Relaxed structures from a DFT study of Y on Hf's site in HfO2 (Pca21)

They can include metastable forms and reference structures, such as a clean host or a free molecule. Learned potentials proposed many of the starting structures, and made any amorphous part.

A periodic cell (Hf31O64Y, net moment 1 μB), relaxed in HSE06:
96
Lattice="10.4923 0 0 5.2462 -10.0601 0 5.2462 0 -10.1175" pbc="T T T"
Hf 15.909 -3.864 -10.107
Hf 13.278 -1.182 -10.106
O 11.871 -5.222 -8.863
O 14.515 -4.883 -8.852
O 9.242 -4.804 -8.857
O 11.878 -0.197 -8.854
O 14.528 -9.873 -8.833
O 19.709 -9.925 -8.79
O 17.147 -5.234 -8.836
O 6.666 -0.212 -8.794
O 16.427 -7.88 -8.297
O 8.681 -7.252 -8.348
O 13.696 -7.25 -8.323
O 5.931 -2.88 -8.292
O 11.191 -2.879 -8.302
O 8.569 -2.16 -8.284
O 13.818 -2.217 -8.308
O 11.366 -7.764 -8.203
Hf 18.191 -8.909 -7.591
Hf 15.578 -6.184 -7.569
Hf 10.277 -6.088 -7.56
Hf 12.942 -3.874 -7.582
Hf 7.675 -3.835 -7.589
Hf 5.06 -1.184 -7.576
Hf 10.333 -1.195 -7.585
Hf 12.992 -8.999 -7.524
O 9.085 -9.862 -6.298
O 14.355 -9.911 -6.294
O 6.445 -5.222 -6.325
O 11.702 -5.216 -6.308
O 14.324 -4.854 -6.326
O 9.068 -4.833 -6.322
O 6.451 -0.198 -6.299
O 11.719 -0.192 -6.335
O 7.171 -7.883 -5.793
O 9.802 -7.192 -5.797
O 15.026 -7.216 -5.803
O 7.161 -2.865 -5.769
O 12.416 -2.864 -5.772
O 4.537 -2.173 -5.772
O 9.795 -2.184 -5.769
O 12.442 -7.941 -5.709
Hf 15.922 -8.891 -5.054
Hf 10.664 -8.877 -5.036
Hf 8.045 -6.217 -5.041
Hf 13.283 -6.224 -5.048
Hf 5.41 -3.856 -5.049
Hf 10.674 -3.846 -5.027
Hf 8.047 -1.197 -5.022
Hf 13.289 -1.173 -5.046
O 9.286 -9.878 -3.781
O 14.533 -9.87 -3.792
O 6.667 -5.208 -3.807
O 11.905 -5.224 -3.784
O 9.285 -4.845 -3.795
O 14.52 -4.841 -3.803
O 6.659 -0.198 -3.779
O 11.899 -0.181 -3.819
O 5.958 -7.883 -3.271
O 8.6 -7.207 -3.271
O 13.821 -7.2 -3.258
O 8.586 -2.184 -3.254
O 11.19 -7.897 -3.224
O 5.948 -2.857 -3.247
O 11.199 -2.86 -3.238
O 3.327 -2.163 -3.236
Hf 7.705 -8.894 -2.528
Hf 12.946 -8.891 -2.527
Hf 5.073 -6.198 -2.537
Hf 10.33 -6.201 -2.521
Hf 7.697 -3.857 -2.535
Hf 12.945 -3.846 -2.521
Hf 5.081 -1.164 -2.514
Hf 10.33 -1.167 -2.513
O 14.275 -9.941 -1.303
O 6.466 -5.194 -1.282
O 11.719 -5.223 -1.26
O 3.845 -4.766 -1.273
O 9.088 -4.829 -1.274
O 1.294 -0.264 -1.312
O 6.45 -0.183 -1.257
O 9.104 -9.841 -1.25
O 7.206 -7.832 -0.81
O 4.499 -7.079 -0.785
O 12.421 -7.898 -0.704
O 9.805 -7.168 -0.692
O 1.924 -2.881 -0.682
O 7.155 -2.857 -0.727
O 9.795 -2.176 -0.704
O 4.541 -2.138 -0.698
Y 5.377 -8.878 -0.028
Hf 10.659 -8.881 -0.002
Hf 8.019 -6.189 -0.041
Hf 13.295 -6.184 -0.026
Hf 5.408 -3.844 -0.017
Hf 2.782 -1.158 0

A periodic cell (Hf31O64Y, charge +1), relaxed in DD-RSH-CAM:
96
Lattice="10.4923 0 0 5.2462 -10.0601 0 5.2462 0 -10.1175" pbc="T T T"
Hf 15.885 -8.878 -10.105
Hf 13.333 -6.07 -10.073
Hf 10.648 -3.859 -10.103
Hf 15.888 -3.798 -10.084
Hf 8.036 -1.17 -10.108
Hf 13.233 -1.19 -10.079
Hf 18.378 -6.132 -10.027
Y 10.565 -9.059 -9.945
O 14.534 -9.879 -8.852
O 11.858 -0.175 -8.853
O 11.881 -5.215 -8.849
O 17.121 -5.187 -8.808
O 9.247 -4.858 -8.847
O 14.524 -4.856 -8.838
O 6.699 -0.259 -8.769
O 19.648 -10.029 -8.713
O 8.697 -7.317 -8.507
O 16.5 -7.828 -8.371
O 13.84 -7.223 -8.36
O 5.948 -2.87 -8.273
O 11.194 -2.862 -8.328
O 13.822 -2.265 -8.312
O 8.595 -2.188 -8.317
O 11.259 -7.892 -8.131
Hf 18.188 -8.915 -7.586
Hf 10.321 -6.22 -7.565
Hf 10.309 -1.187 -7.58
Hf 12.948 -8.883 -7.535
Hf 15.551 -6.216 -7.549
Hf 12.915 -3.866 -7.543
Hf 7.708 -3.827 -7.546
Hf 5.061 -1.223 -7.509
O 9.066 -9.881 -6.264
O 14.333 -9.9 -6.313
O 6.439 -5.205 -6.316
O 11.68 -5.232 -6.288
O 9.06 -4.87 -6.311
O 14.302 -4.868 -6.311
O 6.445 -0.19 -6.281
O 11.702 -0.19 -6.338
O 7.142 -7.863 -5.863
O 9.754 -7.221 -5.8
O 15.007 -7.215 -5.798
O 12.379 -2.863 -5.775
O 7.146 -2.835 -5.78
O 4.501 -2.192 -5.761
O 9.765 -2.2 -5.786
O 12.434 -7.916 -5.692
Hf 15.902 -8.892 -5.08
Hf 8.033 -6.231 -5.055
Hf 5.413 -3.846 -5.066
Hf 10.656 -8.885 -5.043
Hf 13.273 -6.213 -5.01
Hf 10.65 -3.856 -5.021
Hf 8.037 -1.16 -5.033
Hf 13.266 -1.194 -5.042
O 9.263 -9.882 -3.769
O 14.536 -9.86 -3.791
O 6.668 -5.18 -3.821
O 11.913 -5.212 -3.752
O 9.274 -4.856 -3.78
O 14.524 -4.802 -3.797
O 6.644 -0.183 -3.775
O 11.888 -0.182 -3.827
O 6.031 -7.851 -3.38
O 8.587 -7.222 -3.272
O 5.961 -2.832 -3.278
O 8.599 -2.157 -3.259
O 11.204 -7.864 -3.246
O 13.907 -7.202 -3.208
O 11.211 -2.861 -3.22
O 3.314 -2.176 -3.236
Hf 5.186 -6.136 -2.662
Hf 7.697 -8.945 -2.604
Hf 12.94 -8.879 -2.538
Hf 10.302 -6.204 -2.519
Hf 12.946 -3.862 -2.488
Hf 7.702 -3.811 -2.528
Hf 5.071 -1.178 -2.513
Hf 10.318 -1.16 -2.508
O 14.238 -9.927 -1.276
O 6.483 -5.08 -1.318
O 1.29 -0.216 -1.308
O 6.404 -0.142 -1.253
O 9.049 -9.835 -1.242
O 11.646 -5.201 -1.224
O 3.839 -5.078 -1.249
O 9.09 -4.784 -1.247
O 5.5 -7.219 -0.876
O 6.878 -7.624 -0.847
O 4.502 -2.218 -0.761
O 12.469 -7.843 -0.75
O 9.673 -7.223 -0.749
O 1.934 -2.903 -0.675
O 7.136 -2.817 -0.739
O 9.798 -2.126 -0.693

A periodic cell (Hf31O64Y, charge -1), relaxed in DD-RSH-CAM:
96
Lattice="10.4923 0 0 5.2462 -10.0601 0 5.2462 0 -10.1175" pbc="T T T"
Y 10.62 -8.859 -10.085
Hf 15.901 -8.882 -10.107
Hf 13.293 -6.204 -10.113
Hf 15.909 -3.856 -10.097
Hf 10.649 -3.849 -10.113
Hf 8.024 -1.159 -10.111
Hf 13.271 -1.186 -10.095
O 11.904 -5.214 -8.858
O 9.275 -4.852 -8.854
O 11.878 -0.195 -8.854
O 19.696 -9.953 -8.788
O 14.525 -9.882 -8.849
O 17.153 -5.215 -8.842
O 14.536 -4.86 -8.847
O 6.684 -0.225 -8.793
O 16.463 -7.891 -8.307
O 8.614 -7.24 -8.349
O 13.847 -7.22 -8.323
O 5.953 -2.868 -8.299
O 11.205 -2.862 -8.309
O 8.59 -2.192 -8.311
O 13.833 -2.226 -8.313
O 11.252 -7.861 -8.162
Hf 12.944 -8.889 -7.559
Hf 18.194 -8.906 -7.588
Hf 10.32 -6.203 -7.567
Hf 15.575 -6.213 -7.582
Hf 7.699 -3.855 -7.579
Hf 12.945 -3.87 -7.577
Hf 5.076 -1.181 -7.567
Hf 10.315 -1.182 -7.588
O 9.08 -9.876 -6.294
O 14.332 -9.893 -6.315
O 6.453 -5.212 -6.319
O 11.7 -5.216 -6.312
O 9.072 -4.851 -6.317
O 14.325 -4.857 -6.324
O 6.45 -0.187 -6.291
O 11.705 -0.187 -6.333
O 7.164 -7.884 -5.791
O 9.785 -7.198 -5.768
O 15.031 -7.208 -5.79
O 7.156 -2.852 -5.785
O 12.405 -2.86 -5.776
O 4.53 -2.181 -5.776
O 9.781 -2.182 -5.785
O 12.433 -7.912 -5.717
Hf 15.914 -8.888 -5.056
Hf 5.419 -3.856 -5.051
Hf 10.663 -8.882 -5.039
Hf 8.041 -6.212 -5.043
Hf 13.289 -6.21 -5.041
Hf 10.661 -3.852 -5.043
Hf 8.041 -1.177 -5.041
Hf 13.284 -1.175 -5.042
O 9.292 -9.887 -3.781
O 14.539 -9.878 -3.796
O 6.674 -5.194 -3.799
O 11.909 -5.206 -3.788
O 9.29 -4.85 -3.79
O 14.53 -4.844 -3.8
O 6.668 -0.182 -3.776
O 11.905 -0.166 -3.817
O 5.959 -7.873 -3.269
O 8.596 -7.208 -3.267
O 13.824 -7.203 -3.262
O 5.955 -2.847 -3.259
O 11.2 -2.848 -3.254
O 8.586 -2.187 -3.267
O 11.198 -7.886 -3.238
O 3.33 -2.167 -3.245
Hf 7.699 -8.884 -2.514
Hf 12.945 -8.885 -2.516
Hf 5.073 -6.195 -2.523
Hf 10.326 -6.205 -2.518
Hf 7.699 -3.85 -2.52
Hf 12.941 -3.84 -2.515
Hf 5.081 -1.168 -2.507
Hf 10.326 -1.167 -2.505
O 14.261 -9.952 -1.299
O 9.092 -9.856 -1.255
O 6.45 -5.182 -1.273
O 11.706 -5.208 -1.264
O 3.829 -4.775 -1.27
O 9.077 -4.845 -1.266
O 1.279 -0.247 -1.306
O 6.435 -0.17 -1.256
O 7.215 -7.829 -0.79
O 4.488 -7.086 -0.788
O 12.413 -7.892 -0.717
O 9.815 -7.181 -0.715
O 1.911 -2.867 -0.701
O 7.145 -2.849 -0.734
O 4.535 -2.154 -0.714
O 9.783 -2.187 -0.717
Hf 13.292 -6.189 -0.009

A periodic cell (Hf31O64Y, net moment 1 μB), relaxed in DD-RSH-CAM:
96
Lattice="10.4923 0 0 5.2462 -10.0601 0 5.2462 0 -10.1175" pbc="T T T"
Hf 15.914 -8.885 -10.113
Hf 15.905 -3.864 -10.103
Hf 8.029 -1.165 -10.105
Hf 13.274 -1.19 -10.096
O 11.863 -5.233 -8.851
O 9.238 -4.803 -8.854
O 14.547 -9.882 -8.829
O 19.717 -9.935 -8.785
O 17.145 -5.22 -8.838
O 14.518 -4.882 -8.845
O 6.685 -0.184 -8.792
O 11.892 -0.193 -8.85
O 8.68 -7.25 -8.352
O 16.451 -7.874 -8.311
O 13.727 -7.243 -8.326
O 5.942 -2.86 -8.309
O 11.199 -2.876 -8.313
O 8.575 -2.166 -8.288
O 13.827 -2.224 -8.314
O 11.325 -7.766 -8.211
Hf 18.194 -8.904 -7.584
Hf 15.572 -6.198 -7.569
Hf 12.942 -3.87 -7.573
Hf 7.665 -3.828 -7.585
Hf 5.067 -1.179 -7.566
Hf 10.338 -1.201 -7.577
Hf 13.02 -8.973 -7.519
Hf 10.251 -6.064 -7.541
O 9.083 -9.868 -6.296
O 14.352 -9.917 -6.294
O 6.43 -5.208 -6.322
O 11.688 -5.199 -6.302
O 14.309 -4.866 -6.322
O 9.052 -4.84 -6.318
O 6.447 -0.177 -6.302
O 11.714 -0.183 -6.332
O 7.163 -7.875 -5.8
O 9.79 -7.201 -5.808
O 15.014 -7.23 -5.815
O 7.147 -2.853 -5.781
O 12.407 -2.85 -5.782
O 4.531 -2.182 -5.782
O 9.787 -2.191 -5.776
O 12.43 -7.921 -5.726
Hf 10.666 -8.874 -5.029
Hf 15.924 -8.891 -5.047
Hf 8.037 -6.22 -5.032
Hf 13.282 -6.224 -5.037
Hf 5.408 -3.854 -5.041
Hf 10.673 -3.839 -5.016
Hf 8.043 -1.198 -5.021
Hf 13.294 -1.174 -5.042
O 9.297 -9.89 -3.778
O 14.543 -9.884 -3.793
O 6.677 -5.199 -3.801
O 11.915 -5.211 -3.779
O 9.295 -4.858 -3.792
O 14.531 -4.851 -3.798
O 6.668 -0.187 -3.779
O 11.911 -0.171 -3.818
O 5.97 -7.874 -3.277
O 8.608 -7.219 -3.281
O 13.832 -7.214 -3.271
O 5.961 -2.849 -3.255
O 8.595 -2.198 -3.269
O 11.203 -7.884 -3.238
O 11.211 -2.852 -3.246
O 3.338 -2.175 -3.249
Hf 7.713 -8.894 -2.521
Hf 12.947 -8.89 -2.522
Hf 5.074 -6.2 -2.53
Hf 10.33 -6.204 -2.512
Hf 7.701 -3.858 -2.522
Hf 12.952 -3.843 -2.51
Hf 5.084 -1.171 -2.507
Hf 10.33 -1.175 -2.511
O 14.265 -9.957 -1.304
O 6.458 -5.188 -1.275
O 11.711 -5.212 -1.26
O 3.839 -4.78 -1.267
O 9.083 -4.842 -1.27
O 1.291 -0.265 -1.317
O 6.443 -0.177 -1.257
O 9.097 -9.855 -1.243
O 7.201 -7.826 -0.812
O 4.48 -7.088 -0.799
O 12.413 -7.89 -0.716
O 9.802 -7.186 -0.705
O 1.914 -2.872 -0.692
O 7.144 -2.852 -0.734
O 4.532 -2.152 -0.709
O 9.785 -2.187 -0.717
Y 5.367 -8.891 -0.047
Hf 8.03 -6.201 -0.02
Hf 13.289 -6.187 -0.017
Hf 5.406 -3.844 -0.012
